Crystal record: Hf3Ni2Si2Ge2 (Cm)

Hf3Ni2Si2Ge2 was derived from Hf3Ni2Si4 (C2/m) by replacing 50% of the Si by Ge in an ordered pattern.

Structure relaxed by r2SCAN in our DFT code. Relaxed separately: the hybrid HSE06 (our DFT code), PBEsol (our DFT code) and the machine-learned potential PET-OMat-S.

Computing times, on virtual CPUs of a shared AMD EPYC server
Method | k-points | One run
r2SCAN (our DFT code) | 9×9×4 | 2.9 min on 1 CPU
r2SCAN (VASP) | 9×9×4 | not given
PBEsol (our DFT code) | 9×9×4 | 1.8 min on 1 CPU
TM (VASP) | 9×9×4 | not given
r2SCAN+rVV10 (our DFT code) | 9×9×4 | 2.5 min on 1 CPU
HSE06 (our DFT code) | 9×9×4 | 2.8 min on 8 CPUs
PET-OMat-S | n/a | under 1 s on 1 CPU
One run is the wall time to compute the 9-atom cell from scratch, at fixed geometry with those k-points, plus any analysis of its bands, orbitals and charges, which differs between methods.

The properties listed below are for a state with no moment on Ni. HSE06 tends to make a metal's bands too wide and its moments too large, so a GGA is often nearer to measurement. The density of states is a broadened average over interpolated bands, and can be 20% or more from the value at the Fermi level itself.

Method | Formation energy (eV/atom) | Volume per atom (Å³) | Bulk modulus (GPa) | Density of states within 0.4 eV of E_F (states/eV per atom)
r2SCAN | −0.674 | 15.42 | n/a | 0.37
HSE06 | −0.720 | 15.46 | n/a | 0.28
PBEsol | −0.730 | 15.21 | n/a | 0.38
PET-OMat-S | −0.649 | 15.72 | 149 | n/a

It has no band gap in r2SCAN, and the states at the Fermi level are mainly Hf d and Ni d. It has none in HSE06 either.

At 0 K, PET-OMat-S finds no imaginary vibration in a supercell of 72 atoms. Its r2SCAN energy of mixing from Hf3Ni2Si4 and Hf3Ni2Ge4 in the C2/m structure is +11 meV/atom.

The crystal is monoclinic (Cm). Its primitive cell in extended XYZ format, in Å:
9
Lattice="4.8438 -1.9861 -0.014 4.8438 1.9861 -0.014 -2.5525 0 7.2218" pbc="T T T"
Ge -0.186 0 2.969
Ge 0.388 0 6.724
Si 7.256 0 4.23
Si 6.756 0 0.487
Ni 1.541 0 4.769
Ni 5.674 0 2.394
Hf -2.532 0 7.214
Hf 2.77 0 2.225
Hf 4.323 0 4.987